Computed properties of Mo2NiSi2 (P4/mbm)

Mo2NiSi2 was modelled from Ti2NiSi2 (P4/mbm) by replacing Ti by Mo.

We optimised the atoms and lattice with plane-wave r2SCAN in our DFT code, keeping the symmetry. For comparison we relaxed it with the hybrid HSE06 (our DFT code), PBEsol (our DFT code) and the machine-learned potential PET-OMat-S.

Computing times, on virtual CPUs of a shared AMD EPYC server
Method | k-points | One run
r2SCAN (our DFT code) | 5×5×8 | 37 s on 1 CPU
PBEsol (our DFT code) | 5×5×8 | 19 s on 1 CPU
r2SCAN-L (VASP) | 5×5×8 | not given
r2SCAN+rVV10 (our DFT code) | 5×5×8 | 24 s on 1 CPU
HSE06 (our DFT code) | 5×5×8 | 49 s on 4 CPUs
PET-OMat-S | n/a | under 1 s on 1 CPU
One run is the wall time to compute the 10-atom cell from scratch, at fixed geometry with those k-points, plus any analysis of its bands, orbitals and charges, which differs between methods.

The properties listed below are for a state with no moment on Ni. HSE06 tends to make a metal's bands too wide and its moments too large, so a GGA is often nearer to measurement. The density of states is a broadened average over interpolated bands, and can be 20% or more from the value at the Fermi level itself.

{"space_group": "P4/mbm (No. 127)", "abc_angstrom": [5.956, 5.956, 3.733], "angles": [90, 90, 90], "sites": [["Si", "4h", 0.1372, 0.3628, 0.5], ["Mo", "4g", 0.3261, 0.1739, 0], ["Ni", "2b", 0, 0, 0.5]]}

Property | Method and value
Formation energy (eV/atom) | r2SCAN gives −0.300, HSE06 gives −0.309, PBEsol gives −0.373, PET-OMat-S gives −0.318
Volume per atom (Å³) | r2SCAN gives 13.24, HSE06 gives 13.10, PBEsol gives 13.13, PET-OMat-S gives 13.45
Bulk modulus (GPa) | HSE06 gives 242, PBEsol gives 236, PET-OMat-S gives 214
Density of states at E_F (states/eV per atom) | r2SCAN gives 0.53, HSE06 gives 0.31, PBEsol gives 0.62
Shear modulus (GPa) | HSE06 gives 105, PBEsol gives 97, PET-OMat-S gives 96
Debye temperature from elasticity (K) | HSE06 gives 519, PBEsol gives 499, PET-OMat-S gives 498
Highest phonon at Γ (cm⁻¹) | HSE06 gives 506, PBEsol gives 525, PET-OMat-S gives 513

It has no band gap in r2SCAN, and the states at the Fermi level are mainly Mo d. It has none in HSE06 either.

At 0 K, r2SCAN finds no imaginary vibration in a supercell of 160 atoms.